Ca2YFe3O8 (P4/mmm)

This crystal was built from Ba2YFe3O8 (P4/mmm) by replacing Ba by Ca.

We optimised the atoms and lattice with plane-wave r2SCAN in VASP, keeping the symmetry. For comparison we relaxed it with PBEsol (Quantum ESPRESSO) and the machine-learned potential PET-OMat-S.

Computing times, on virtual CPUs of a shared Intel Xeon server
Method | k-points | One run
r2SCAN (VASP) | 9×9×3 | not given
r2SCAN (GPAW) | 9×9×3 | 11 min on 8 CPUs
PBEsol (Quantum ESPRESSO) | 9×9×3 | not given
HSE06 (VASP) | 5×5×2 | not given
PET-OMat-S | n/a | under 1 s on 1 CPU
One run is the wall time to compute the 14-atom cell from scratch, at fixed geometry with those k-points, plus any analysis of its bands, orbitals and charges, which differs between methods.

A machine-learned potential finds that this structure, once disturbed, distorts and gains at least 20 meV per atom. r2SCAN tends to overstate a metal's moments. r2SCAN often misses the gap of magnetic compounds like this one. The spins were started parallel, and another order may lie lower.

The crystal is tetragonal (P4/mmm). Its primitive cell in extended XYZ format, in Å:
14
Lattice="0 0 3.7985 -3.7985 0 0 0 -11.8275 0" pbc="T T T"
O -1.899 -5.914 0
O 0 -5.914 1.899
O -1.899 -3.81 1.899
O -1.899 -8.018 1.899
O -1.899 -1.403 0
O -1.899 -10.424 0
O 0 -1.403 1.899
O 0 -10.424 1.899
Fe -1.899 -5.914 1.899
Fe -1.899 -1.958 1.899
Fe -1.899 -9.87 1.899
Y 0 0 0
Ca 0 -4.218 0
Ca 0 -7.61 0

Property | Method and value
Formation energy (eV/atom) | r2SCAN gives −2.462
Spin moment per atom (μB) | r2SCAN gives 1.02, PBEsol gives 0.73
Volume per atom (Å³) | r2SCAN gives 12.19, PET-OMat-S gives 12.63
Bulk modulus (GPa) | PET-OMat-S gives 131

It has no band gap in r2SCAN, and the states at the Fermi level are mainly Fe d. PBEsol+DMFT in the program w2dynamics has no result, as its Monte Carlo chains stayed in different states.

At 0 K, PET-OMat-S finds it unstable, with imaginary vibration in a supercell of 56 atoms (down to 179i cm⁻¹).